Be3Hg2Zn3S8 (P3m1)

This crystal was built from Cd3Hg2Zn3S8 (P3m1; itself made from ZnS by substitution) by replacing Cd by Be.

Method
We optimised the atoms and lattice with plane-wave HSE06 in VASP, keeping the symmetry. For comparison we relaxed it with r2SCAN (VASP) and the machine-learned potential PET-OMat-S.

Computing times, on virtual CPUs of a shared Intel Xeon server
Method | k-points | One run
HSE06 (VASP) | 4×4×1 | 4.2 min on 8 CPUs
r2SCAN (VASP) | 8×8×1 | 4.1 min on 4 CPUs
PET-OMat-S | n/a | under 1 s on 1 CPU
One run is the wall time to compute the 16-atom cell from scratch, at fixed geometry with those k-points, plus any analysis of its bands, orbitals and charges, which differs between methods. Semilocal runs correct the energies, forces and stresses of HSE06 (VASP) for a coarse k-mesh, and a single run's time leaves them out.

Spin-orbit coupling is left out of the properties listed below, though the crystal holds Hg. The formation energy's elemental references include the S8 molecule. The HSE06 k-mesh is coarse, which can put its gap about 0.05 eV off.

Structure
The crystal is trigonal (P3m1). Its primitive cell in extended XYZ format, in Å:
16
Lattice="0 3.2435 1.8726 0 -3.2435 1.8726 25.1242 0 0" pbc="T T T"
S 12.105 0 0
S 5.679 1.081 1.873
S 8.358 -1.081 1.873
S 2.482 -1.081 1.873
S 23.863 0 0
S 17.971 1.081 1.873
S 21.167 -1.081 1.873
S 14.79 -1.081 1.873
Zn 3.351 1.081 1.873
Zn 15.656 1.081 1.873
Zn 18.845 -1.081 1.873
Be 6.3 -1.081 1.873
Be 21.795 0 0
Be 12.722 -1.081 1.873
Hg 9.621 0 0
Hg 0.006 -1.081 1.873

Properties
Property | HSE06 | r2SCAN | PET-OMat-S
Band gap (eV) | 2.16 | 1.44 | n/a
Formation energy (eV/atom) | −0.740 | −0.778 | −0.639
Volume per atom (Å³) | 19.08 | 18.98 | 19.42
Bulk modulus (GPa) | n/a | n/a | 69
Harmonic-mean electron mass (m_e) | n/a | 0.256 | n/a
Harmonic-mean hole mass (m_e) | n/a | 0.77 | n/a

In HSE06 the gap is direct; the valence edge is mainly S p; the conduction edge is mainly S s and Hg s.

Stability
At 0 K, PET-OMat-S finds no imaginary vibration in a supercell of 64 atoms.